Crystal record: Pd2GeS6 (C2/m)

This crystal was built from Pd2GeO6 (C2/m) by replacing O by S.

Method
Structure relaxed by r2SCAN+D3(BJ) in the program VASP. Also run on that structure: the hybrid HSE06+D3(BJ) (VASP) and RPA@r2SCAN (VASP). Relaxed separately: rev-vdW-DF2 (VASP).

Computing times, on virtual CPUs of a shared Intel Xeon server
Method | k-points | One run
r2SCAN+D3(BJ) (VASP) | 9×5×9 | not given
rev-vdW-DF2 (VASP) | 9×5×9 | not given
r2SCAN (VASP) | 9×5×9 | not given
MS-PBEl (VASP) | 9×5×9 | not given
HSE06+D3(BJ) (VASP) | 5×3×5 | not given
RPA@r2SCAN (VASP) | n/a | not given
PBEsol+DMFT (w2dynamics) | 10×6×10 | 12 min on 8 CPUs
One run is the wall time to compute the 9-atom cell from scratch, at fixed geometry with those k-points, plus any analysis of its bands, orbitals and charges, which differs between methods. The RPA's time for a cell covers about twenty starts of its program, on the primitive cell and several k-meshes, which count as one run. DMFT's k-points and times are for primitive cells, which can have fewer atoms, and one run covers its bands and all the iterations of its loop.

The formation energy's elemental references include the S8 molecule. The RPA's numerical error is about 5 meV per atom in a crystal with a clear gap and 15 in one without, or at times three times that, so it doesn't resolve smaller differences.

Structure
{"space_group": "C2/m (No. 12)", "abc_angstrom": [14.759, 3.463, 6.941], "angles": [90, 102.38, 90], "sites": [["S", "4i", 0.1642, 0, 0.098], ["S", "4i", 0.1705, 0, 0.5694], ["S", "4i", 0.4999, 0, 0.242], ["Ge", "2a", 0, 0, 0], ["Pd", "4i", 0.6648, 0, 0.332]]}

Ge has 6 S at 2.37 to 2.41 Å; Pd has 6 S at 2.37 to 2.38 Å.

Properties
Property | r2SCAN+D3(BJ) | HSE06+D3(BJ) | rev-vdW-DF2 | RPA@r2SCAN
Band gap (eV) | 0.62 | 1.05 | 0.36 | n/a
Formation energy (eV/atom) | −0.357 | n/a | −0.354 | −0.344
Volume per atom (Å³) | 19.25 | n/a | 19.34 | n/a
Harmonic-mean electron mass (m_e) | 0.755 | n/a | 0.726 | n/a
Harmonic-mean hole mass (m_e) | 1.11 | n/a | 0.91 | n/a

In r2SCAN+D3(BJ) the gap is indirect; the valence edge is mainly S p; the conduction edge is mainly Pd d and S p. Dynamical mean-field theory (PBEsol+DMFT in w2dynamics; U = 5.2 eV and J = 0.7 eV on Pd d; a static U of 3 eV on S p) describes the paramagnet at 600 K. Such results depend on U and J, and a gap is typically 0.6 eV off. The paramagnet is an insulator, whose states are 3% Pd d just below the gap and 28% just above. It has a gap of about 0.5 eV and no large unscreened d moment.